Orthorhombic La2HfTiO7 from first principles

La2HfTiO7 was built from La2Zr2O7 (Fd-3m) by replacing Zr by Hf, then replacing 50% of the Hf by Ti in an ordered pattern.

VASP relaxed the cell in PBEsol, with PBE PAW potentials (O, Ti_sv, La, Hf_pv), a 520 eV cutoff, Gaussian smearing of 0.02 eV. That geometry also served for the hybrid HSE06 (VASP) and r2SCAN (VASP). A copy was also relaxed with the machine-learned potential MACE-MPA-0.

Computing times, on virtual CPUs of a shared server
Method | k-points | One run
PBEsol (VASP) | 3×3×3 | 6.2 min on 2 CPUs
r2SCAN (VASP) | 3×3×3 | 8.7 min on 4 CPUs
HSE06 (VASP) | 2×2×2 | 11 min on 12 CPUs
MACE-MPA-0 | n/a | under 1 s on 1 CPU
One run is the wall time to compute the 22-atom cell from scratch, at fixed geometry with those k-points, plus any analysis of its bands, orbitals and charges, which differs between methods.

The crystal is orthorhombic, Imma (No. 74), with a = 7.439 Å, b = 7.450 Å, c = 10.529 Å. Its sites are O 4e (0, 1/4, 0.3746), 16j (0.197, 0.542, 0.1240), 4e (0, 1/4, 0.6639), 4e (0, 1/4, 0.0665); Ti 4a (0, 0, 0); Hf 4d (1/4, 1/4, 3/4); La 4b (0, 0, 1/2), 4c (1/4, 1/4, 1/4). La has 8 O at 2.28 to 2.68 Å; Hf has 6 O at 2.07 to 2.08 Å; Ti has 6 O at 1.99 Å.

At 0 K, MACE-MPA-0 finds it unstable, with imaginary vibration at the zone centre (down to 202i cm⁻¹). Its PBEsol energy of mixing from La2Hf2O7 and La2Ti2O7 in the Fd-3m structure is +3 meV/atom.

Property | Method and value
Band gap (eV) | PBEsol gives 3.11, HSE06 gives 4.76, r2SCAN gives 3.58
Formation energy (eV/atom) | PBEsol gives −3.551, MACE-MPA-0 gives −3.614
Volume per atom (Å³) | PBEsol gives 13.26, MACE-MPA-0 gives 13.70
Bulk modulus (GPa) | MACE-MPA-0 gives 179
Harmonic-mean hole mass (m_e) | PBEsol gives 0.67

In PBEsol the gap is direct; the valence edge is mainly O p; the conduction edge is mainly Ti d.